Relaxed structures from a DFT study of interstitial Li in SnO (P4/nmm)

They can include metastable forms and reference structures, such as a clean host or a free molecule. Learned potentials proposed many of the starting structures, and made any amorphous part.

A periodic cell (LiO24Sn24, charge +1), relaxed in r2SCAN+rVV10:
49
Lattice="7.5891 -3.7946 4.7668 3.7946 7.5891 -4.7668 -3.7946 7.5891 4.7668" pbc="T T T"
Sn 2.841 2.846 -1.339
Sn 6.656 6.673 -1.155
Sn 2.855 10.429 -1.153
Sn 2.845 6.62 -1.148
O 2.852 1 0.031
O 1.007 2.842 0.028
O 4.686 2.846 0.029
O 2.845 4.688 0.03
O 6.647 4.756 -0.023
O 0.936 6.648 -0.02
O 4.744 6.653 -0.003
O 2.843 8.528 -0.005
O 0.952 10.435 -0.019
O 6.64 8.539 0.069
O 4.735 10.434 0.056
Sn 0.873 0.873 1.141
Sn 4.825 0.881 1.147
Li 2.856 2.835 1.13
Sn 8.544 4.738 1.133
Sn 0.884 4.813 1.147
Sn 4.818 4.815 1.148
Sn 0.954 8.545 1.133
Sn 0.953 12.327 1.125
Sn 4.711 8.528 1.187
Sn 6.66 -0.947 3.614
Sn 6.613 2.86 3.603
Sn 2.859 6.601 3.608
Sn 6.637 6.632 3.601
Sn -0.944 6.659 3.618
Sn 2.817 10.435 3.608
Sn 6.62 10.412 3.575
Sn 2.845 2.843 3.775
O 6.634 -2.86 4.733
O -2.856 6.631 4.74
O 2.854 8.526 4.737
O 6.639 8.534 4.743
O 4.733 10.433 4.738
O 4.756 -0.944 4.762
O 6.637 0.953 4.751
O 4.748 2.849 4.826
O 2.845 4.735 4.836
O 6.641 4.746 4.761
O -0.947 4.75 4.758
O 0.956 6.629 4.763
O 4.744 6.635 4.764
Sn 4.771 4.763 5.949
Sn 4.754 8.548 5.892
Sn 4.767 0.923 5.956
Sn 0.915 4.754 5.955

A periodic cell (LiO24Sn24, charge +1), relaxed in r2SCAN+rVV10:
49
Lattice="7.5891 -3.7946 4.7668 3.7946 7.5891 -4.7668 -3.7946 7.5891 4.7668" pbc="T T T"
Sn 2.939 2.826 -1.119
Sn 2.923 6.713 -1.103
Sn 6.639 6.673 -1.12
Sn 2.844 10.457 -1.118
O 0.952 2.94 -0.053
O 2.871 0.982 0.029
O 4.779 2.866 0.045
O 6.646 4.761 0.002
O 0.952 6.59 -0.02
O 8.528 6.65 0.045
O 2.862 8.558 0.042
O 0.96 10.454 0.034
O 2.836 4.764 0.065
O 4.772 6.68 0.06
Sn 0.959 1.01 1.149
Sn 4.786 0.956 1.172
Sn 8.527 4.728 1.168
Sn 4.767 4.768 1.19
Sn 0.956 8.544 1.166
Sn 4.776 8.589 1.199
Sn 0.956 12.37 1.162
Sn 0.962 4.769 1.333
Sn 6.541 -1.012 3.619
Li 8.462 0.917 3.605
Sn 6.577 2.934 3.624
Sn 2.826 6.639 3.593
Sn -0.946 6.67 3.637
Sn 6.696 6.655 3.581
Sn 2.831 10.478 3.586
Sn 6.687 10.477 3.584
Sn 2.849 2.87 3.653
O 6.684 0.963 4.722
O 4.765 6.666 4.687
O 2.852 8.546 4.709
O 6.668 8.569 4.711
O 4.753 10.451 4.697
O 6.639 -2.832 4.784
O 2.871 0.989 4.802
O 0.951 2.872 4.79
O 4.753 2.898 4.801
O -0.947 4.772 4.775
O 2.849 4.779 4.793
O 6.662 4.777 4.77
O -2.831 6.69 4.781
O 0.951 6.663 4.778
Sn 4.762 8.559 5.751
Sn 4.787 0.981 5.93
Sn 0.947 4.776 5.936
Sn 4.752 4.813 5.928

A periodic cell (LiO50Sn50, charge +1), relaxed in r2SCAN+rVV10:
101
Lattice="0 -11.3837 4.7668 -7.5891 3.7946 9.5336 -11.3837 3.7946 -4.7668" pbc="T T T"
Sn -12.354 -0.926 -1.158
Sn -8.539 -0.954 -1.137
Sn -12.337 2.853 -1.128
Sn -8.54 2.857 -1.125
O -10.382 -4.742 0.032
O -8.538 -2.894 0.036
O -12.34 -2.837 -0.003
O -4.735 -2.834 -0.002
O -10.441 -0.939 -0.003
O -6.633 -0.939 -0.004
O -2.847 -0.948 -0.003
O -8.539 0.949 0.004
O -12.333 0.952 0.012
O -4.746 0.953 0.002
O -14.228 2.844 0.026
O -10.436 2.849 0.025
Li -8.532 -4.747 1.143
Sn -10.51 -6.713 1.151
Sn -6.567 -6.715 1.155
Sn -10.507 -2.771 1.15
Sn -6.567 -2.768 1.156
Sn -2.831 -2.844 1.159
Sn -14.223 0.945 1.181
Sn -10.432 0.958 1.166
Sn -6.645 0.962 1.163
Sn -2.862 0.95 1.16
Sn -14.235 4.74 1.179
Sn -4.745 -8.53 3.623
Sn -0.941 -8.535 3.628
Sn -4.755 -4.739 3.649
Sn -12.329 -0.951 3.635
Sn -4.742 -0.951 3.645
Sn -16.122 2.847 3.613
Sn -12.327 2.841 3.627
Sn -8.54 2.841 3.633
Sn -12.324 -4.748 3.656
Sn -8.535 -0.953 3.662
Sn -8.538 -4.74 3.799
O -0.959 -10.439 4.764
O -6.641 -8.534 4.785
O -2.845 -8.538 4.77
O -12.331 -6.644 4.803
O -8.539 -6.64 4.842
O -4.748 -6.643 4.791
O -14.228 -4.746 4.786
O -10.435 -4.742 4.849
O -6.638 -4.745 4.846
O -2.848 -4.743 4.777
O -12.332 -2.845 4.798
O -4.742 -2.846 4.801
O -14.231 -0.952 4.774
O -10.439 -0.95 4.798
O -6.635 -0.951 4.803
O -16.125 0.947 4.765
O -12.335 0.947 4.784
O -8.539 0.948 4.792
O -4.742 0.948 4.788
O -14.229 2.842 4.777
O -10.435 2.846 4.787
O -6.641 2.845 4.78
O -16.126 4.745 4.769
O -12.33 4.742 4.778
O -18.033 6.632 4.765
O -8.537 -2.845 4.853
Sn -2.856 -6.644 5.931
Sn -14.234 -2.851 5.92
Sn -14.232 0.948 5.916
Sn -10.437 0.952 5.938
Sn -6.638 0.953 5.94
Sn -18.019 4.727 5.919
Sn -14.232 4.729 5.923
Sn -10.453 -6.664 5.982
Sn -6.622 -6.665 5.98
Sn -10.457 -2.822 5.981
Sn -6.615 -2.826 5.986
Sn -16.13 -0.945 8.206
Sn -4.741 -8.546 8.395
Sn -12.311 -4.762 8.378
Sn -16.126 -4.733 8.401
Sn -8.532 -4.745 8.386
Sn -4.74 -4.747 8.381
Sn -12.345 -0.945 8.398
Sn -8.54 -0.949 8.38
Sn -8.552 2.83 8.366
Sn -12.318 2.866 8.364
O -8.538 -6.638 9.547
O -4.744 -6.644 9.539
O -14.222 -4.751 9.534
O -10.429 -4.74 9.541
O -6.638 -4.744 9.536
O -12.324 -2.849 9.536
O -8.533 -2.843 9.541
O -6.637 -0.952 9.535
O -10.437 -0.946 9.538
O -8.537 0.948 9.535
O -16.127 -2.791 9.572
O -14.284 -0.945 9.572
Sn -10.435 -6.636 10.698
Sn -6.644 -6.644 10.682
Sn -10.419 -2.841 10.692
Sn -6.637 -2.843 10.677

A periodic cell (LiO24Sn24, charge +1), relaxed in HSE06:
49
Lattice="7.5891 -3.7946 4.7668 3.7946 7.5891 -4.7668 -3.7946 7.5891 4.7668" pbc="T T T"
Sn 2.843 2.846 -1.319
Sn 2.848 6.62 -1.135
Sn 6.654 6.667 -1.145
Sn 2.856 10.43 -1.142
O 2.85 1.005 0.031
O 1.01 2.844 0.029
O 4.687 2.847 0.03
O 2.846 4.686 0.03
O 6.641 4.753 -0.018
O 0.944 6.645 -0.013
O 4.745 6.647 0.003
O 2.846 8.528 -0.005
O 0.954 10.436 -0.018
O 6.639 8.542 0.056
O 4.741 10.43 0.051
Sn 0.878 0.878 1.129
Sn 4.819 0.884 1.134
Li 2.857 2.837 1.139
Sn 8.54 4.739 1.12
Sn 0.887 4.812 1.135
Sn 4.815 4.81 1.137
Sn 0.958 8.546 1.118
Sn 0.952 12.329 1.111
Sn 4.714 8.526 1.173
Sn 6.658 -0.945 3.635
Sn 6.619 2.859 3.619
Sn 2.858 6.607 3.623
Sn 6.638 6.632 3.617
Sn -0.942 6.659 3.636
Sn 2.817 10.434 3.62
Sn 6.62 10.417 3.594
Sn 2.842 2.84 3.77
O 6.636 -2.856 4.742
O -2.854 6.636 4.744
O 2.846 8.53 4.744
O 6.637 8.536 4.743
O 4.732 10.433 4.74
O 4.752 -0.944 4.763
O 6.641 0.953 4.759
O 4.743 2.846 4.81
O -0.946 4.75 4.761
O 2.844 4.729 4.817
O 6.642 4.745 4.762
O 0.956 6.632 4.77
O 4.743 6.633 4.762
Sn 4.762 0.927 5.936
Sn 0.922 4.751 5.935
Sn 4.763 4.756 5.922
Sn 4.75 8.547 5.875

A periodic cell (LiO24Sn24, net moment 1 μB), relaxed in HSE06:
49
Lattice="7.5891 -3.7946 4.7668 3.7946 7.5891 -4.7668 -3.7946 7.5891 4.7668" pbc="T T T"
Sn 2.839 2.829 -1.358
Sn 6.65 6.664 -1.156
Sn 2.846 6.605 -1.135
Sn 2.849 10.424 -1.143
O 2.855 0.999 0.032
O 1.006 2.841 0.031
O 4.693 2.843 0.033
O 2.845 4.686 0.04
O 10.429 4.728 -0.02
O 6.64 4.756 -0.019
O 0.938 6.649 -0.002
O 4.743 6.651 0.001
O 2.839 8.528 -0.001
O 0.951 10.442 -0.009
O 4.741 10.432 0.045
O 6.638 8.545 0.054
Sn 0.885 0.879 1.14
Sn 4.823 0.891 1.14
Li 2.861 2.839 1.117
Sn 8.541 4.748 1.13
Sn 0.89 4.812 1.143
Sn 0.956 8.558 1.133
Sn 0.958 12.346 1.134
Sn 4.816 4.819 1.152
Sn 4.717 8.534 1.178
Sn 6.663 -0.958 3.628
Sn 6.617 2.856 3.61
Sn 2.861 6.596 3.609
Sn 6.636 6.63 3.615
Sn -0.945 6.655 3.62
Sn 2.812 10.431 3.619
Sn 6.619 10.407 3.584
Sn 2.839 2.833 3.748
O -2.853 6.638 4.734
O 2.852 8.523 4.74
O 4.727 10.436 4.748
O 4.754 -0.942 4.764
O 6.642 0.952 4.754
O 4.742 2.847 4.799
O -0.943 4.75 4.755
O 2.845 4.727 4.809
O 6.639 4.745 4.769
O 0.959 6.635 4.766
O 4.741 6.63 4.767
O 6.637 8.537 4.755
Sn 4.761 0.938 5.94
Sn 0.927 4.758 5.933
Sn 4.762 4.759 5.949
Sn 4.753 8.551 5.889

A periodic cell (LiO24Sn24, charge +1), relaxed in DD-RSH-CAM:
49
Lattice="7.5891 -3.7946 4.7668 3.7946 7.5891 -4.7668 -3.7946 7.5891 4.7668" pbc="T T T"
Sn 2.843 2.846 -1.309
Sn 2.849 6.619 -1.116
Sn 6.655 6.666 -1.126
Sn 2.855 10.43 -1.123
O 2.85 1.009 0.03
O 1.014 2.844 0.028
O 4.682 2.847 0.03
O 2.846 4.682 0.029
O 6.64 4.752 -0.015
O 0.944 6.644 -0.011
O 4.746 6.645 0.005
O 2.846 8.528 -0.003
O 0.953 10.436 -0.017
O 4.743 10.431 0.047
O 6.639 8.544 0.051
Sn 0.881 0.881 1.111
Sn 4.815 0.887 1.116
Li 2.857 2.837 1.147
Sn 8.54 4.739 1.102
Sn 0.89 4.81 1.118
Sn 4.813 4.808 1.12
Sn 0.957 8.547 1.101
Sn 0.951 12.329 1.093
Sn 4.716 8.527 1.154
Sn 6.619 2.859 3.638
Sn 2.858 6.608 3.642
Sn 6.638 6.631 3.635
Sn 2.816 10.433 3.64
Sn 6.62 10.417 3.612
Sn 6.659 -0.945 3.654
Sn -0.942 6.659 3.655
Sn 2.842 2.84 3.779
O 6.637 -2.856 4.745
O -2.854 6.637 4.746
O 2.844 8.529 4.747
O 6.636 8.536 4.742
O 4.732 10.432 4.74
O 4.753 -0.944 4.764
O 6.642 0.953 4.762
O 4.74 2.846 4.805
O 2.844 4.726 4.812
O 6.641 4.745 4.762
O -0.947 4.75 4.763
O 0.956 6.634 4.772
O 4.743 6.633 4.762
Sn 4.76 0.928 5.917
Sn 0.923 4.75 5.915
Sn 4.762 4.756 5.903
Sn 4.75 8.546 5.857

A periodic cell (LiO24Sn24, net moment 1 μB), relaxed in DD-RSH-CAM:
49
Lattice="7.5891 -3.7946 4.7668 3.7946 7.5891 -4.7668 -3.7946 7.5891 4.7668" pbc="T T T"
Sn 2.839 2.828 -1.346
Sn 2.846 6.604 -1.114
Sn 6.651 6.664 -1.137
Sn 2.849 10.425 -1.124
O 2.855 1.003 0.032
O 1.011 2.842 0.03
O 4.689 2.843 0.033
O 2.845 4.682 0.04
O 10.43 4.729 -0.018
O 6.638 4.756 -0.016
O 0.938 6.648 0
O 4.744 6.65 0.003
O 2.839 8.529 0.001
O 6.639 8.548 0.048
O 0.95 10.441 -0.009
O 4.744 10.433 0.04
Sn 0.887 0.882 1.121
Sn 4.819 0.893 1.122
Li 2.861 2.839 1.124
Sn 8.541 4.748 1.111
Sn 0.893 4.809 1.125
Sn 4.813 4.817 1.134
Sn 0.955 8.557 1.115
Sn 0.956 12.345 1.114
Sn 4.719 8.536 1.158
Sn 6.664 -0.956 3.647
Sn 6.617 2.856 3.63
Sn 2.862 6.597 3.627
Sn 6.636 6.628 3.633
Sn -0.945 6.655 3.641
Sn 2.81 10.43 3.638
Sn 6.62 10.408 3.603
Sn 2.84 2.834 3.758
O -2.853 6.639 4.736
O 2.85 8.522 4.744
O 4.727 10.436 4.748
O 4.754 -0.942 4.765
O 6.643 0.952 4.758
O 4.739 2.848 4.796
O -0.943 4.75 4.757
O 2.845 4.725 4.805
O 6.639 4.744 4.769
O 0.959 6.636 4.768
O 4.741 6.63 4.767
O 6.635 8.537 4.754
Sn 4.759 0.939 5.921
Sn 0.928 4.758 5.914
Sn 4.761 4.759 5.928
Sn 4.753 8.55 5.87
